Relaxed structures: MgCl2

The amount of Se in strained MgCl2 was varied, by putting it in place of one Cl atom in cells of 48, 24 and 12 atoms. In each cell the atoms and the lattice normal to the strained plane relaxed.

Se substituting for Cl in MgCl2 (R-3m), under +2% of biaxial strain in the (0001) plane, 3.12% Se, spin-polarized, relaxed in PBE+D3(BJ) (VASP):
{"group": "R3m", "cell": {"a": 14.757, "c": 17.322}, "sites": [["Cl", "3a", 0, 0, 0.7455], ["Cl", "9b", 0.0015, 0.5007, 0.7451], ["Cl", "9b", 0.083, 0.1659, 0.9234], ["Cl", "9b", 0.083, 0.1661, 0.408], ["Cl", "9b", 0.1657, 0.0829, 0.5891], ["Cl", "9b", 0.1659, 0.083, 0.0797], ["Cl", "9b", 0.1668, 0.3335, 0.5898], ["Cl", "18c", 0.0001, 0.2557, 0.2547], ["Cl", "18c", 0.084, 0.4172, 0.412], ["Mg", "3a", 0, 0, 0], ["Mg", "9b", 0.0832, 0.1663, 0.6675], ["Mg", "9b", 0.1669, 0.3338, 0.3329], ["Mg", "9b", 0.1752, 0.0876, 0.3298], ["Mg", "18c", 0.0845, 0.4163, 0.6678], ["Se", "3a", 0, 0, 0.2519]]}

Se substituting for Cl in MgCl2 (R-3m), under +2% of biaxial strain in the (0001) plane, 6.25% Se, spin-polarized, relaxed in PBE+D3(BJ) (VASP):
{"group": "R3m", "cell": {"a": 7.379, "c": 34.545}, "sites": [["Cl", "3a", 0, 0, 0.1266], ["Cl", "3a", 0, 0, 0.3716], ["Cl", "3a", 0, 0, 0.6272], ["Cl", "9b", 0.0006, 0.5003, 0.3721], ["Cl", "9b", 0.0015, 0.5008, 0.6272], ["Cl", "9b", 0.167, 0.334, 0.2061], ["Cl", "9b", 0.1671, 0.3342, 0.4612], ["Mg", "3a", 0, 0, 0.0002], ["Mg", "3a", 0, 0, 0.5004], ["Mg", "9b", 0.167, 0.334, 0.3329], ["Mg", "9b", 0.1723, 0.3446, 0.834], ["Se", "3a", 0, 0, 0.8736]]}

Se substituting for Cl in MgCl2 (R-3m), under +2% of biaxial strain in the (0001) plane, 12.5% Se, spin-polarized, relaxed in PBE+D3(BJ) (VASP):
{"group": "R3m", "cell": {"a": 7.379, "c": 17.068}, "sites": [["Cl", "3a", 0, 0, 0.7478], ["Cl", "9b", 0.0005, 0.5002, 0.7464], ["Cl", "9b", 0.1668, 0.3337, 0.5883], ["Mg", "3a", 0, 0, 0.9994], ["Mg", "9b", 0.1705, 0.3409, 0.3337], ["Se", "3a", 0, 0, 0.2475]]}
